Monoclinic Ag5H4F from first principles

This crystal was modelled from Na5H4F (C2/m) by replacing Na by Ag.

Structure relaxed by r2SCAN in our DFT code. Relaxed separately: PBEsol (our DFT code).

Computing times, on virtual CPUs of a shared Intel Xeon server
Method | k-points | One run
r2SCAN (our DFT code) | 10×10×10 | 2.5 min on 8 CPUs
r2SCAN (VASP) | 10×10×10 | not given
PBEsol (our DFT code) | 10×10×10 | 4.3 min on 6 CPUs
r2SCAN+D4 (our DFT code) | 10×10×10 | 61 s on 6 CPUs
HSE06 (our DFT code) | 10×10×10 | 2.9 min on 16 CPUs
One run is the wall time to compute the 10-atom cell from scratch, at fixed geometry with those k-points, plus any analysis of its bands, orbitals and charges, which differs between methods.

The cell's proportions changed by 27% as it relaxed. A machine-learned potential finds that this structure, once disturbed, distorts and gains at least 62 meV per atom. The density of states is a broadened average over interpolated bands, and can be 20% or more from the value at the Fermi level itself.

Formation energy (eV/atom): r2SCAN gives −0.018, PBEsol gives −0.017
Volume per atom (Å³): r2SCAN gives 11.66, PBEsol gives 11.01
Density of states at E_F (states/eV per atom): r2SCAN gives 0.09, PBEsol gives 0.09

It has no band gap in r2SCAN. It has none in HSE06 either. The machine-learned potential SevenNet-l3i5 has no result, as it relaxes the crystal to another structure.

The crystal is monoclinic (C2/m). Its primitive cell in fractional coordinates:
a, b, c = 2.879, 5.52, 8.251 Å; α, β, γ = 67.51°, 100.05°, 105.12°
H 0.7723 0.8462 0.6984
H 0.2277 0.1538 0.3016
H 0.5787 0.273 0.8843
H 0.4213 0.727 0.1157
F 0 0.5 0.5
Ag 0 0 0
Ag 0.8176 0.4475 0.1877
Ag 0.1824 0.5525 0.8123
Ag 0.6325 0.8971 0.368
Ag 0.3675 0.1029 0.632